Relaxed structures: Mg5Au6Ga

One point defect at a time was put into Mg5Au6Ga: Ga-on-Mg antisite (next to 8 Au); Au vacancy (next to 6 Au, 2 Ga and 6 Mg); Mg-on-Au antisite (next to 6 Au, 1 Ga and 7 Mg). The perfect cell has 24 atoms. Its lattice was held, and the atoms relaxed.

Mg5Au6Ga (C2/m), relaxed in r2SCAN (VASP):
{"group": "C2/m", "cell": {"a": 7.926, "b": 13.912, "c": 4.628, "beta": 125.72}, "sites": [["Au", "4i", 0.2445, 0.5, 0.2443], ["Au", "8j", 0.2453, 0.3362, 0.746], ["Ga", "2d", 0, 0.5, 0.5], ["Mg", "2a", 0, 0, 0], ["Mg", "4g", 0, 0.3278, 0], ["Mg", "4h", 0, 0.1665, 0.5]]}

Mg5Au6Ga (C2/m), relaxed in PBEsol (VASP):
{"group": "C2/m", "cell": {"a": 7.9, "b": 13.853, "c": 4.61, "beta": 125.7}, "sites": [["Au", "4i", 0.2431, 0.5, 0.2429], ["Au", "8j", 0.2446, 0.3365, 0.7453], ["Ga", "2d", 0, 0.5, 0.5], ["Mg", "2a", 0, 0, 0], ["Mg", "4g", 0, 0.3277, 0], ["Mg", "4h", 0, 0.1663, 0.5]]}

A neutral Ga-on-Mg antisite (next to 8 Au) in Mg5Au6Ga (C2/m), 24-atom cell, relaxed in r2SCAN (VASP):
{"group": "C2/m", "cell": {"a": 7.926, "b": 13.912, "c": 7.926, "beta": 108.55}, "sites": [["Au", "4i", 0.1217, 0, 0.3689], ["Au", "4i", 0.1266, 0.5, 0.8828], ["Au", "8j", 0.1254, 0.3334, 0.3775], ["Au", "8j", 0.1279, 0.1573, 0.871], ["Ga", "2a", 0, 0, 0], ["Ga", "4i", 0.2389, 0.5, 0.2632], ["Mg", "2d", 0, 0.5, 0.5], ["Mg", "4g", 0, 0.3257, 0], ["Mg", "4h", 0, 0.1685, 0.5], ["Mg", "8j", 0.2486, 0.3311, 0.7532]]}

A neutral Ga-on-Mg antisite (next to 8 Au) in Mg5Au6Ga (C2/m), 24-atom cell, relaxed in PBEsol (VASP):
{"group": "C2/m", "cell": {"a": 7.9, "b": 13.853, "c": 7.9, "beta": 108.6}, "sites": [["Au", "4i", 0.12, 0, 0.3691], ["Au", "4i", 0.1272, 0.5, 0.8847], ["Au", "8j", 0.1264, 0.334, 0.3771], ["Au", "8j", 0.1275, 0.1567, 0.8708], ["Ga", "2a", 0, 0, 0], ["Ga", "4i", 0.2388, 0.5, 0.2622], ["Mg", "2d", 0, 0.5, 0.5], ["Mg", "4g", 0, 0.3256, 0], ["Mg", "4h", 0, 0.1689, 0.5], ["Mg", "8j", 0.2483, 0.3314, 0.7531]]}

A neutral Au vacancy (next to 6 Au, 2 Ga and 6 Mg) in Mg5Au6Ga (C2/m), 24-atom cell, relaxed in r2SCAN (VASP):
23
Lattice="4.6277 6.4344 0 4.6277 -6.4344 0 -2.3138 -3.2172 -6.9558" pbc="T T T"
Au 2.276 -4.831 -4.688
Mg -0.01 -3.22 -4.665
Mg 4.628 -3.218 -4.65
Au 2.339 1.567 -4.709
Au 2.301 -1.61 -4.633
Au 6.943 -1.596 -4.603
Mg -0.008 -0.016 -4.581
Mg 4.626 0.012 -4.645
Au 4.629 -4.813 -2.352
Mg 2.305 3.202 -2.375
Mg 2.312 -3.205 -2.311
Au 4.59 -1.614 -2.268
Mg 2.304 -0.003 -2.291
Mg 6.942 -0.001 -2.305
Au 4.614 1.607 -2.323
Au 0.025 -1.651 -2.247
Ga 4.579 -3.154 0
Au 6.96 -1.653 0
Mg 0.043 -0.003 0
Mg 4.602 0.002 0
Au 2.296 1.662 0
Au 6.982 1.661 0
Ga 4.706 3.234 0

A neutral Au vacancy (next to 6 Au, 2 Ga and 6 Mg) in Mg5Au6Ga (C2/m), 24-atom cell, relaxed in PBEsol (VASP):
23
Lattice="4.61 6.4157 0 4.61 -6.4157 0 -2.305 -3.2079 -6.9263" pbc="T T T"
Mg -0.01 -3.214 -4.652
Au 2.314 1.554 -4.675
Au 2.282 -4.815 -4.649
Mg 4.611 -3.211 -4.629
Au 2.294 -1.6 -4.621
Au 6.914 -1.58 -4.62
Mg -0.008 -0.011 -4.551
Mg 4.608 0.022 -4.637
Mg 2.297 3.197 -2.376
Au 4.609 -4.788 -2.307
Mg 2.303 -3.186 -2.29
Au 0.009 -1.654 -2.251
Au 4.587 -1.607 -2.277
Mg 2.295 -0.007 -2.274
Mg 6.916 -0.003 -2.298
Au 4.599 1.608 -2.306
Ga 4.561 -3.143 0
Au 6.934 -1.659 0
Mg 0.054 -0.022 0
Mg 4.577 -0.009 0
Au 6.953 1.637 0
Au 2.291 1.681 0
Ga 4.686 3.219 0

A neutral Mg-on-Au antisite (next to 6 Au, 1 Ga and 7 Mg) in Mg5Au6Ga (C2/m), 24-atom cell, relaxed in r2SCAN (VASP):
24
Lattice="4.6277 6.4344 0 4.6277 -6.4344 0 -2.3138 -3.2172 -6.9558" pbc="T T T"
Mg 2.299 -3.226 -6.95
Au 4.632 -4.85 -6.942
Ga 2.327 0.016 -6.923
Au -0.176 -1.627 -6.805
Au 4.795 -1.605 -6.815
Au 2.32 -5.078 -4.707
Mg 0.148 -3.318 -4.65
Au 2.323 -1.569 -4.698
Mg 6.958 -1.586 -4.719
Mg 4.49 -3.268 -4.633
Mg 0.161 0.084 -4.609
Mg 4.49 0.094 -4.558
Au 2.317 1.864 -4.583
Au -0.122 -1.612 -2.51
Mg 2.303 -3.218 -2.396
Au 4.721 -1.622 -2.409
Au 4.635 -4.815 -2.292
Mg 2.33 -0.005 -2.304
Mg 6.913 0.083 -2.234
Mg 2.317 3.171 -2.204
Au 4.619 1.676 -2.147
Ga 4.615 -3.138 -0.133
Au 2.304 -1.686 -0.083
Mg 4.637 6.278 -0.122

A neutral Mg-on-Au antisite (next to 6 Au, 1 Ga and 7 Mg) in Mg5Au6Ga (C2/m), 24-atom cell, relaxed in PBEsol (VASP):
24
Lattice="4.61 6.4157 0 4.61 -6.4157 0 -2.305 -3.2079 -6.9263" pbc="T T T"
Au 4.609 -4.85 -6.911
Mg 2.289 -3.221 -6.922
Ga 2.309 0.02 -6.894
Au -0.138 -1.604 -6.788
Au 4.724 -1.574 -6.808
Au 2.32 -5.059 -4.69
Au 2.32 -1.564 -4.677
Mg 6.931 -1.579 -4.7
Mg 0.147 -3.304 -4.629
Mg 4.478 -3.259 -4.622
Mg 0.156 0.073 -4.568
Au 2.305 1.834 -4.599
Mg 4.48 0.097 -4.534
Au -0.097 -1.634 -2.452
Mg 2.3 -3.21 -2.386
Au 4.689 -1.62 -2.385
Au 4.617 -4.79 -2.28
Mg 2.32 -0.002 -2.293
Mg 6.895 0.074 -2.221
Au 4.607 1.668 -2.153
Mg 2.307 3.156 -2.213
Ga 4.592 -3.137 -0.131
Au 2.292 -1.676 -0.064
Mg 4.612 6.29 -0.124
